Relaxed structures: AlAsN2O

In AlAsN2O, one Al atom in 6 was replaced by Cd, Sn or Hg. All runs used one cell of 30 atoms, in which the atoms and the lattice relaxed.

Cd substituting for Al in AlAsN2O (Cc), 1 in 6, spin-polarized, relaxed in PBEsol:
30
Lattice="-4.6571 -2.9254 5.0073 4.8669 -2.9469 5.187 0.085 5.8296 5.0728" pbc="T T T"
O 0.078 -1.175 3.365
As -1.546 -0.874 3.809
Al 1.693 -0.949 4.019
N -1.699 -0.654 5.559
N 1.846 -0.885 5.858
O 0.146 1.449 6.251
As 3.045 -2.032 6.434
As -1.471 0.91 6.378
Cd -3.186 -1.981 6.513
Al 1.765 0.835 6.568
N -1.88 0.631 8.134
N 2.875 -2.247 8.212
N 2.317 0.713 8.329
N 2.855 3.549 8.275
N -2.476 3.668 8.279
N -2.432 -2.214 8.46
O 0.22 -1.222 8.663
As -1.415 -0.913 8.979
Al -2.878 2.002 8.998
As 3.285 1.966 9.048
Al 1.896 -0.906 9.12
N -1.722 -0.806 10.758
N -2.497 1.92 10.782
N 2.874 2.155 10.79
O -0.137 -4.365 10.877
N 2.313 -0.829 10.912
O 0.223 1.19 11.299
As -1.42 0.809 11.533
Al 1.903 0.798 11.686
O 0.285 -1.249 13.796

Sn substituting for Al in AlAsN2O (Cc), 1 in 6, relaxed in PBEsol:
30
Lattice="-4.6629 -2.9324 4.9966 4.8904 -2.9206 5.2117 0.1245 5.818 5.0838" pbc="T T T"
O 0.121 -1.145 3.339
As -1.517 -0.89 3.769
Al 1.723 -0.927 4.063
N -1.662 -0.681 5.554
N 1.85 -0.87 5.892
O 0.165 1.451 6.275
As 3.031 -2.031 6.444
As -1.444 0.911 6.402
Sn -3.136 -1.948 6.518
Al 1.8 0.851 6.597
N -1.882 0.599 8.141
N 2.906 -2.237 8.23
N 2.37 0.715 8.35
N -2.43 3.646 8.274
N 2.891 3.555 8.301
N -2.344 -2.244 8.429
O 0.26 -1.184 8.705
As -1.384 -0.929 9.016
Al -2.861 1.984 9.009
Al 1.936 -0.892 9.145
As 3.326 1.975 9.068
O -0.114 -4.437 10.846
N -1.733 -0.775 10.767
N -2.427 2.024 10.795
N 2.902 2.148 10.811
N 2.345 -0.835 10.943
O 0.252 1.197 11.33
As -1.399 0.828 11.549
Al 1.928 0.8 11.71
O 0.33 -1.236 13.827

Hg substituting for Al in AlAsN2O (Cc), 1 in 6, spin-polarized, relaxed in PBEsol:
30
Lattice="-4.6248 -2.9495 4.9685 4.8865 -2.9318 5.219 0.1474 5.8061 5.0501" pbc="T T T"
O 0.11 -1.25 3.405
As -1.516 -0.898 3.804
Al 1.725 -0.96 4.03
N -1.669 -0.675 5.551
N 1.916 -0.871 5.857
O 0.2 1.439 6.212
As -1.416 0.894 6.343
As 3.077 -2.045 6.427
Al 1.82 0.847 6.563
Hg -3.319 -1.949 6.667
N -1.792 0.627 8.112
N 2.989 -2.239 8.21
N -2.411 3.648 8.239
N 2.387 0.703 8.314
N 2.952 3.526 8.275
N -2.316 -2.262 8.411
O 0.31 -1.248 8.64
As -1.324 -0.919 8.932
As 3.366 1.943 9.033
Al -2.811 1.996 8.981
Al 1.977 -0.909 9.112
O -0.061 -4.445 10.729
N -1.643 -0.813 10.704
N -2.501 1.858 10.788
N 2.96 2.126 10.777
N 2.382 -0.836 10.907
O 0.305 1.199 11.249
As -1.329 0.792 11.498
Al 1.975 0.787 11.681
O 0.399 -1.307 13.75
